Relaxed structures: Hf5ZrC3N3

In Hf5ZrC3N3, one Hf atom in 15 (site 3 of 5) was replaced by Ti or Mo. All runs used one cell of 36 atoms, in which the atoms and the lattice relaxed.

Hf5ZrC3N3 (P3m1), relaxed in HSE06:
{"group": "P3m1", "cell": {"a": 3.25, "c": 15.898}, "sites": [["C", "1a", 0, 0, 0.2477], ["C", "1b", "1/3", "2/3", 0.4201], ["C", "1b", "1/3", "2/3", 0.918], ["Hf", "1a", 0, 0, 0.4983], ["Hf", "1a", 0, 0, 0.9973], ["Hf", "1b", "1/3", "2/3", 0.1689], ["Hf", "1b", "1/3", "2/3", 0.6678], ["Hf", "1c", "2/3", "1/3", 0.3343], ["N", "1a", 0, 0, 0.7438], ["N", "1c", "2/3", "1/3", 0.0831], ["N", "1c", "2/3", "1/3", 0.587], ["Zr", "1c", "2/3", "1/3", 0.8336]]}

Ti substituting for Hf (site 3 of 5) in Hf5ZrC3N3 (P3m1), 1 in 15, relaxed in r2SCAN:
{"group": "P31m", "cell": {"a": 5.618, "c": 15.87}, "sites": [["C", "3c", 0, 0.3295, 0.582], ["C", "3c", 0, 0.3333, 0.0808], ["C", "3c", 0, 0.6701, 0.7503], ["Hf", "2b", "1/3", "2/3", 0.6658], ["Hf", "3c", 0, 0.3326, 0.8289], ["Hf", "3c", 0, 0.3335, 0.3335], ["Hf", "3c", 0, 0.6663, 0.0014], ["Hf", "3c", 0, 0.6673, 0.5039], ["N", "1a", 0, 0, 0.415], ["N", "1a", 0, 0, 0.9149], ["N", "2b", "1/3", "2/3", 0.4143], ["N", "2b", "1/3", "2/3", 0.9156], ["N", "3c", 0, 0.6668, 0.2574], ["Ti", "1a", 0, 0, 0.6655], ["Zr", "1a", 0, 0, 0.1662], ["Zr", "2b", "1/3", "2/3", 0.1663]]}

Ti substituting for Hf (site 3 of 5) in Hf5ZrC3N3 (P3m1), 1 in 15, relaxed in PBEsol:
{"group": "P31m", "cell": {"a": 5.582, "c": 15.759}, "sites": [["C", "3c", 0, 0.3289, 0.5825], ["C", "3c", 0, 0.3333, 0.0813], ["C", "3c", 0, 0.6709, 0.7497], ["Hf", "2b", "1/3", "2/3", 0.6659], ["Hf", "3c", 0, 0.3329, 0.8295], ["Hf", "3c", 0, 0.3334, 0.3338], ["Hf", "3c", 0, 0.6665, 0.0008], ["Hf", "3c", 0, 0.6671, 0.5032], ["N", "1a", 0, 0, 0.4155], ["N", "1a", 0, 0, 0.915], ["N", "2b", "1/3", "2/3", 0.4149], ["N", "2b", "1/3", "2/3", 0.9156], ["N", "3c", 0, 0.6667, 0.2561], ["Ti", "1a", 0, 0, 0.6657], ["Zr", "1a", 0, 0, 0.1666], ["Zr", "2b", "1/3", "2/3", 0.1667]]}

Ti substituting for Hf (site 3 of 5) in Hf5ZrC3N3 (P3m1), 1 in 15, relaxed in HSE06:
{"group": "P31m", "cell": {"a": 5.611, "c": 15.84}, "sites": [["C", "3c", 0, 0.3284, 0.5822], ["C", "3c", 0, 0.3333, 0.0815], ["C", "3c", 0, 0.6712, 0.7501], ["Hf", "2b", "1/3", "2/3", 0.6658], ["Hf", "3c", 0, 0.3328, 0.829], ["Hf", "3c", 0, 0.3335, 0.333], ["Hf", "3c", 0, 0.6664, 0.0018], ["Hf", "3c", 0, 0.6671, 0.5037], ["N", "1a", 0, 0, 0.4147], ["N", "1a", 0, 0, 0.9151], ["N", "2b", "1/3", "2/3", 0.4141], ["N", "2b", "1/3", "2/3", 0.9158], ["N", "3c", 0, 0.6667, 0.2567], ["Ti", "1a", 0, 0, 0.6654], ["Zr", "1a", 0, 0, 0.1664], ["Zr", "2b", "1/3", "2/3", 0.1665]]}

Mo substituting for Hf (site 3 of 5) in Hf5ZrC3N3 (P3m1), 1 in 15, relaxed in r2SCAN:
{"group": "P31m", "cell": {"a": 5.619, "c": 15.858}, "sites": [["C", "3c", 0, 0.3328, 0.0806], ["C", "3c", 0, 0.3349, 0.5817], ["C", "3c", 0, 0.6646, 0.7506], ["Hf", "2b", "1/3", "2/3", 0.6662], ["Hf", "3c", 0, 0.3334, 0.8277], ["Hf", "3c", 0, 0.3338, 0.3336], ["Hf", "3c", 0, 0.6648, 0.5055], ["Hf", "3c", 0, 0.6655, 0.0013], ["Mo", "1a", 0, 0, 0.6636], ["N", "1a", 0, 0, 0.4159], ["N", "1a", 0, 0, 0.9134], ["N", "2b", "1/3", "2/3", 0.4136], ["N", "2b", "1/3", "2/3", 0.9161], ["N", "3c", 0, 0.6677, 0.2577], ["Zr", "1a", 0, 0, 0.166], ["Zr", "2b", "1/3", "2/3", 0.1666]]}

Mo substituting for Hf (site 3 of 5) in Hf5ZrC3N3 (P3m1), 1 in 15, relaxed in PBEsol:
{"group": "P31m", "cell": {"a": 5.58, "c": 15.75}, "sites": [["C", "3c", 0, 0.3324, 0.5826], ["C", "3c", 0, 0.333, 0.0812], ["C", "3c", 0, 0.6673, 0.7496], ["Hf", "2b", "1/3", "2/3", 0.6661], ["Hf", "3c", 0, 0.3335, 0.3339], ["Hf", "3c", 0, 0.3341, 0.8287], ["Hf", "3c", 0, 0.6648, 0.5041], ["Hf", "3c", 0, 0.6658, 0.0008], ["Mo", "1a", 0, 0, 0.6646], ["N", "1a", 0, 0, 0.4167], ["N", "1a", 0, 0, 0.9135], ["N", "2b", "1/3", "2/3", 0.4147], ["N", "2b", "1/3", "2/3", 0.9157], ["N", "3c", 0, 0.6674, 0.2563], ["Zr", "1a", 0, 0, 0.1665], ["Zr", "2b", "1/3", "2/3", 0.167]]}

Mo substituting for Hf (site 3 of 5) in Hf5ZrC3N3 (P3m1), 1 in 15, relaxed in HSE06:
{"group": "P31m", "cell": {"a": 5.614, "c": 15.82}, "sites": [["C", "3c", 0, 0.3326, 0.0811], ["C", "3c", 0, 0.3351, 0.5817], ["C", "3c", 0, 0.6643, 0.7506], ["Hf", "2b", "1/3", "2/3", 0.6662], ["Hf", "3c", 0, 0.3335, 0.8274], ["Hf", "3c", 0, 0.3337, 0.333], ["Hf", "3c", 0, 0.6645, 0.506], ["Hf", "3c", 0, 0.6653, 0.0017], ["Mo", "1a", 0, 0, 0.6633], ["N", "1a", 0, 0, 0.4155], ["N", "1a", 0, 0, 0.9137], ["N", "2b", "1/3", "2/3", 0.4129], ["N", "2b", "1/3", "2/3", 0.9165], ["N", "3c", 0, 0.6681, 0.2573], ["Zr", "1a", 0, 0, 0.1662], ["Zr", "2b", "1/3", "2/3", 0.1668]]}
